Magnetic moments of GdNdFe12P7 (P-6)

The starting structure is that of Nd2Fe12P7 (P-6), with the Nd on one of its sites replaced by Gd.

Method
VASP relaxed the atoms and the lattice in PBE+U, with PBE PAW potentials (P, Fe_pv, Nd_3, Gd), a 520 eV cutoff, Gaussian smearing of 0.1 eV, U = 6 eV on Gd f and 4×4×7 k-points along the computed cell's own vectors. The spins are collinear and spin–orbit coupling is left out, so no moment has an orbital part. An atom's moment is the part within a sphere round it, so the atoms' moments needn't add up to the cell's. In a test, such moments on V to Ni lay typically 0.2 to 0.4 μB from measured ordered moments. In a test, a search of spin orders like the one below ended with antiparallel spins for three in four known antiferromagnets, and with parallel ones for seven in eight ferromagnets.

Computing times, on virtual CPUs of a shared server
Method | k-points | Work | Runs | Total CPU time
PBE+U (VASP) | 4×4×7 | 1 cell of 21 atoms, relaxed | 4 | 26 h
A total includes any relaxation, mostly from another method's geometry, and further runs for band edges, spin states, other properties or references, whose cells and meshes can differ.

The 4f electrons of Nd are frozen in the core, as in Nd³⁺, so no computed moment includes theirs. By Hund's rules the free ion has 3.27 μB, from spin and orbit together, and a crystal's field can lower that. The PBE+U formation energy is against the pure elements, each relaxed by the same method, and has no fitted corrections. In a test on known compounds, such values lay typically 0.05 eV per atom from measured enthalpies, and over 0.18 in one case of ten. It doesn't show whether the crystal is stable against other compounds.

Results
Net spin moment of the 21-atom cell, without the 4f electrons of Nd: PBE+U gives 7.83 μB
Formation energy: PBE+U gives −0.688 eV/atom
Volume: PBE+U gives 12.27 Å³ per atom

In PBE+U the state given has antiparallel spins that don't cancel, and no gap or one of under 0.1 eV. Its spins started with sizes of 3 μB on Fe and 7 μB on Gd. The crystal was first relaxed from a start with the spin of Gd opposed to those of the 3d metals, and one other pattern of signs was then tried at that geometry. The first state is the one given. The other had parallel spins, with a net moment of 6.55 μB for this cell, and lay 12 meV per atom of Fe or Gd above it. An order that wasn't tried may lie lower. The relaxation kept the symmetry of the atoms and their starting spins. Any distortions of under 0.02 Å were then averaged out.

Structure
The crystal is hexagonal (P-6). Its 21-atom cell in JSON:
{"lattice_angstrom": [[9.0043, 0.0, 0.0], [-4.5021, 7.7979, 0.0], [0.0, 0.0, 3.6703]], "species": ["P", "P", "P", "P", "P", "P", "P", "Fe", "Fe", "Fe", "Fe", "Fe", "Fe", "Fe", "Fe", "Fe", "Fe", "Fe", "Fe", "Nd", "Gd"], "fractional": [[0.633, 0.556, 0.0], [0.923, 0.367, 0.0], [0.444, 0.077, 0.0], [0.729, 0.9551, 0.5], [0.226, 0.271, 0.5], [0.0449, 0.774, 0.5], [0.3333, 0.6667, 0.0], [0.3896, 0.2983, 0.0], [0.9086, 0.6104, 0.0], [0.7017, 0.0914, 0.0], [0.6059, 0.7851, 0.0], [0.1792, 0.3941, 0.0], [0.2149, 0.8208, 0.0], [0.7637, 0.7128, 0.5], [0.9491, 0.2363, 0.5], [0.2872, 0.0509, 0.5], [0.4295, 0.5498, 0.5], [0.1203, 0.5705, 0.5], [0.4502, 0.8797, 0.5], [0.0, 0.0, 0.0], [0.6667, 0.3333, 0.5]]}

Spin moments in μB, without the 4f electrons of Nd, in the same order of atoms:
PBE+U: −0.02 −0.02 −0.02 −0.01 −0.01 −0.01 0.00 0.54 0.54 0.54 0.46 0.46 0.46 0.65 0.65 0.65 −1.45 −1.45 −1.45 0.00 6.87